Relaxed structures: PdAl2

In PdAl2, one Al atom in 16 was replaced by Fe or Co. All runs used one cell of 24 atoms, in which the atoms and the lattice relaxed.

Fe substituting for Al in PdAl2 (Fm-3m), 1 in 16, spin-polarized, relaxed in PBEsol (VASP):
{"group": "F-43m", "cell": {"a": 11.752}, "sites": [["Al", "4b", 0, 0, 0.5], ["Al", "4c", 0.25, 0.25, 0.25], ["Al", "4d", 0.25, 0.25, 0.75], ["Al", "24f", 0, 0, 0.2483], ["Al", "24g", 0.0005, 0.25, 0.25], ["Fe", "4a", 0, 0, 0], ["Pd", "16e", 0.1248, 0.1248, 0.1248], ["Pd", "16e", 0.125, 0.125, 0.625]]}

Fe substituting for Al in PdAl2 (Fm-3m), 1 in 16, spin-polarized, relaxed in LDA (our DFT code):
{"group": "F-43m", "cell": {"a": 11.645}, "sites": [["Al", "4b", 0, 0, 0.5], ["Al", "4c", 0.25, 0.25, 0.25], ["Al", "4d", 0.25, 0.25, 0.75], ["Al", "24f", 0, 0, 0.248], ["Al", "24g", 0.001, 0.25, 0.25], ["Fe", "4a", 0, 0, 0], ["Pd", "16e", 0.1243, 0.1243, 0.1243], ["Pd", "16e", 0.125, 0.125, 0.625]]}

Fe substituting for Al in PdAl2 (Fm-3m), 1 in 16, spin-polarized, relaxed in r2SCAN (our DFT code):
{"group": "F-43m", "cell": {"a": 11.796}, "sites": [["Al", "4b", 0, 0, 0.5], ["Al", "4c", 0.25, 0.25, 0.25], ["Al", "4d", 0.25, 0.25, 0.75], ["Al", "24f", 0, 0, 0.2485], ["Al", "24g", 0.0011, 0.25, 0.75], ["Fe", "4a", 0, 0, 0], ["Pd", "16e", 0.1248, 0.1248, 0.6248], ["Pd", "16e", 0.1265, 0.1265, 0.1265]]}

Fe substituting for Al in PdAl2 (Fm-3m), 1 in 16, spin-polarized, relaxed in HSE06 (our DFT code) (doubtful):
{"group": "F-43m", "cell": {"a": 11.811}, "sites": [["Al", "4b", 0, 0, 0.5], ["Al", "4c", 0.25, 0.25, 0.25], ["Al", "4d", 0.25, 0.25, 0.75], ["Al", "24f", 0, 0, 0.2473], ["Al", "24g", 0.0027, 0.25, 0.75], ["Fe", "4a", 0, 0, 0], ["Pd", "16e", 0.1245, 0.1245, 0.6245], ["Pd", "16e", 0.1285, 0.1285, 0.1285]]}

Fe substituting for Al in PdAl2 (Fm-3m), 1 in 16, spin-polarized, relaxed in HISS (our DFT code):
{"group": "F-43m", "cell": {"a": 11.8}, "sites": [["Al", "4b", 0, 0, 0.5], ["Al", "4c", 0.25, 0.25, 0.25], ["Al", "4d", 0.25, 0.25, 0.75], ["Al", "24f", 0, 0, 0.2465], ["Al", "24g", 0.0034, 0.25, 0.75], ["Fe", "4a", 0, 0, 0], ["Pd", "16e", 0.1245, 0.1245, 0.6245], ["Pd", "16e", 0.1295, 0.1295, 0.1295]]}

Co substituting for Al in PdAl2 (Fm-3m), 1 in 16, spin-polarized, relaxed in PBEsol (VASP):
{"group": "F-43m", "cell": {"a": 11.726}, "sites": [["Al", "4b", 0, 0, 0.5], ["Al", "4c", 0.25, 0.25, 0.25], ["Al", "4d", 0.25, 0.25, 0.75], ["Al", "24f", 0, 0, 0.247], ["Al", "24g", 0.002, 0.25, 0.25], ["Co", "4a", 0, 0, 0], ["Pd", "16e", 0.1235, 0.1235, 0.1235], ["Pd", "16e", 0.125, 0.125, 0.625]]}

Co substituting for Al in PdAl2 (Fm-3m), 1 in 16, spin-polarized, relaxed in LDA (our DFT code) (doubtful):
{"group": "F-43m", "cell": {"a": 11.62}, "sites": [["Al", "4b", 0, 0, 0.5], ["Al", "4c", 0.25, 0.25, 0.25], ["Al", "4d", 0.25, 0.25, 0.75], ["Al", "24f", 0, 0, 0.2463], ["Al", "24g", 0.0021, 0.25, 0.25], ["Co", "4a", 0, 0, 0], ["Pd", "16e", 0.1234, 0.1234, 0.1234], ["Pd", "16e", 0.125, 0.125, 0.625]]}

Co substituting for Al in PdAl2 (Fm-3m), 1 in 16, spin-polarized, relaxed in r2SCAN (our DFT code) (doubtful):
{"group": "F-43m", "cell": {"a": 11.786}, "sites": [["Al", "4b", 0, 0, 0.5], ["Al", "4c", 0.25, 0.25, 0.25], ["Al", "4d", 0.25, 0.25, 0.75], ["Al", "24f", 0, 0, 0.2513], ["Al", "24g", 0.0007, 0.25, 0.25], ["Co", "4a", 0, 0, 0], ["Pd", "16e", 0.1242, 0.1242, 0.1242], ["Pd", "16e", 0.1254, 0.1254, 0.6254]]}

Co substituting for Al in PdAl2 (Fm-3m), 1 in 16, spin-polarized, relaxed in HSE06 (our DFT code) (doubtful):
{"group": "F-43m", "cell": {"a": 11.799}, "sites": [["Al", "4b", 0, 0, 0.5], ["Al", "4c", 0.25, 0.25, 0.25], ["Al", "4d", 0.25, 0.25, 0.75], ["Al", "24f", 0, 0, 0.2521], ["Al", "24g", 0.0004, 0.25, 0.25], ["Co", "4a", 0, 0, 0], ["Pd", "16e", 0.1251, 0.1251, 0.1251], ["Pd", "16e", 0.1255, 0.1255, 0.6255]]}

Co substituting for Al in PdAl2 (Fm-3m), 1 in 16, spin-polarized, relaxed in HISS (our DFT code) (doubtful):
{"group": "F-43m", "cell": {"a": 11.788}, "sites": [["Al", "4b", 0, 0, 0.5], ["Al", "4c", 0.25, 0.25, 0.25], ["Al", "4d", 0.25, 0.25, 0.75], ["Al", "24f", 0, 0, 0.2527], ["Al", "24g", 0.0001, 0.25, 0.25], ["Co", "4a", 0, 0, 0], ["Pd", "16e", 0.1254, 0.1254, 0.1254], ["Pd", "16e", 0.1256, 0.1256, 0.6256]]}
